Relaxed structures: Co2NiCu

A uniaxial stress strained Co2NiCu along [100]. Positive strain is tensile. Indices refer to the conventional cell of the ordered crystal (P21/m). On the hexagonal axes of the simpler crystal in which Co and Cu aren't told apart, [100] is of the type <10-10>. The atoms and the rest of the lattice relaxed, so that the only stress is the imposed one.

Co2NiCu (P21/m), spin-polarized, relaxed in r2SCAN:
{"group": "P2_1/m", "cell": {"a": 4.34, "b": 2.471, "c": 8.244, "beta": 99.97}, "sites": [["Co", "2e", 0.2568, 0.75, 0.5026], ["Co", "2e", 0.4977, 0.25, 0.7485], ["Cu", "2e", 0.0009, 0.25, 0.2477], ["Ni", "2e", 0.2552, 0.25, 0.0021]]}

Co2NiCu (P21/m), -3% uniaxial strain along [100], spin-polarized, relaxed in PBEsol:
{"group": "P2_1/m", "cell": {"a": 4.161, "b": 2.497, "c": 8.234, "beta": 101.13}, "sites": [["Co", "2e", 0.2569, 0.75, 0.5039], ["Co", "2e", 0.4969, 0.25, 0.7468], ["Cu", "2e", 0.0016, 0.25, 0.2491], ["Ni", "2e", 0.254, 0.25, 0.0021]]}

Co2NiCu (P21/m), -3% uniaxial strain along [100], spin-polarized, relaxed in r2SCAN:
{"group": "P2_1/m", "cell": {"a": 4.21, "b": 2.511, "c": 8.313, "beta": 101.42}, "sites": [["Co", "2e", 0.2575, 0.75, 0.5035], ["Co", "2e", 0.4943, 0.25, 0.7483], ["Cu", "2e", 0.0037, 0.25, 0.2479], ["Ni", "2e", 0.2542, 0.25, 0.0024]]}

Co2NiCu (P21/m), -1.5% uniaxial strain along [100], spin-polarized, relaxed in PBEsol:
{"group": "P2_1/m", "cell": {"a": 4.226, "b": 2.475, "c": 8.205, "beta": 100.46}, "sites": [["Co", "2e", 0.2568, 0.75, 0.5036], ["Co", "2e", 0.4976, 0.25, 0.7467], ["Cu", "2e", 0.0012, 0.25, 0.2491], ["Ni", "2e", 0.2545, 0.25, 0.0021]]}

Co2NiCu (P21/m), -1.5% uniaxial strain along [100], spin-polarized, relaxed in r2SCAN:
{"group": "P2_1/m", "cell": {"a": 4.275, "b": 2.486, "c": 8.28, "beta": 100.48}, "sites": [["Co", "2e", 0.257, 0.75, 0.5027], ["Co", "2e", 0.4967, 0.25, 0.7486], ["Cu", "2e", 0.0017, 0.25, 0.2478], ["Ni", "2e", 0.2546, 0.25, 0.0022]]}

Co2NiCu (P21/m), +1.5% uniaxial strain along [100], spin-polarized, relaxed in PBEsol:
{"group": "P2_1/m", "cell": {"a": 4.354, "b": 2.441, "c": 8.142, "beta": 99.48}, "sites": [["Co", "2e", 0.2563, 0.75, 0.5028], ["Co", "2e", 0.499, 0.25, 0.7465], ["Cu", "2e", 0, 0.75, 0.7511], ["Ni", "2e", 0.2557, 0.25, 0.0022]]}

Co2NiCu (P21/m), +1.5% uniaxial strain along [100], spin-polarized, relaxed in r2SCAN:
{"group": "P2_1/m", "cell": {"a": 4.405, "b": 2.459, "c": 8.206, "beta": 99.54}, "sites": [["Co", "2e", 0.2563, 0.75, 0.5024], ["Co", "2e", 0.4986, 0.25, 0.7481], ["Cu", "2e", 0.0001, 0.25, 0.2476], ["Ni", "2e", 0.2561, 0.25, 0.0021]]}

Co2NiCu (P21/m), +3% uniaxial strain along [100], spin-polarized, relaxed in PBEsol:
{"group": "P2_1/m", "cell": {"a": 4.419, "b": 2.429, "c": 8.11, "beta": 99.14}, "sites": [["Co", "2e", 0.2561, 0.75, 0.5025], ["Co", "2e", 0.4995, 0.25, 0.7464], ["Cu", "2e", 0.0004, 0.75, 0.7513], ["Ni", "2e", 0.2565, 0.25, 0.0022]]}

Co2NiCu (P21/m), +3% uniaxial strain along [100], spin-polarized, relaxed in r2SCAN:
{"group": "P2_1/m", "cell": {"a": 4.47, "b": 2.449, "c": 8.162, "beta": 99.13}, "sites": [["Co", "2e", 0.2551, 0.75, 0.5021], ["Co", "2e", 0.4998, 0.25, 0.7474], ["Cu", "2e", 0.001, 0.75, 0.7528], ["Ni", "2e", 0.2572, 0.25, 0.0021]]}

Co2NiCu (P21/m), +3% uniaxial strain along [100], other dimensions held, spin-polarized, relaxed in PBEsol:
{"group": "P2_1/m", "cell": {"a": 4.419, "b": 2.457, "c": 8.181, "beta": 100.2}, "sites": [["Co", "2e", 0.2574, 0.75, 0.5031], ["Co", "2e", 0.4994, 0.25, 0.7464], ["Cu", "2e", 0.0004, 0.75, 0.7511], ["Ni", "2e", 0.2564, 0.25, 0.0025]]}

Co2NiCu (P21/m), +3% uniaxial strain along [100], other dimensions held, spin-polarized, relaxed in r2SCAN:
{"group": "P2_1/m", "cell": {"a": 4.47, "b": 2.471, "c": 8.252, "beta": 100.27}, "sites": [["Co", "2e", 0.2567, 0.75, 0.5027], ["Co", "2e", 0.499, 0.25, 0.7479], ["Cu", "2e", 0.0005, 0.75, 0.7526], ["Ni", "2e", 0.2569, 0.25, 0.0025]]}
